Relaxed structures: AlN

In AlN at 2 GPa, every N atom was replaced by P, As or Sb. Each began in the structure of AlN, and the atoms and the lattice relaxed at 2 GPa within its symmetry.

AlP (P63/mmc), at 2 GPa, relaxed in rev-vdW-DF2 (VASP):
{"group": "P6_3/mmc", "cell": {"a": 3.918, "c": 6.844}, "sites": [["Al", "2b", 0, 0, 0.25], ["P", "2d", "1/3", "2/3", 0.75]]}

AlAs (P63/mmc), at 2 GPa, relaxed in rev-vdW-DF2 (VASP):
{"group": "P6_3/mmc", "cell": {"a": 4.099, "c": 6.436}, "sites": [["Al", "2b", 0, 0, 0.25], ["As", "2d", "1/3", "2/3", 0.75]]}
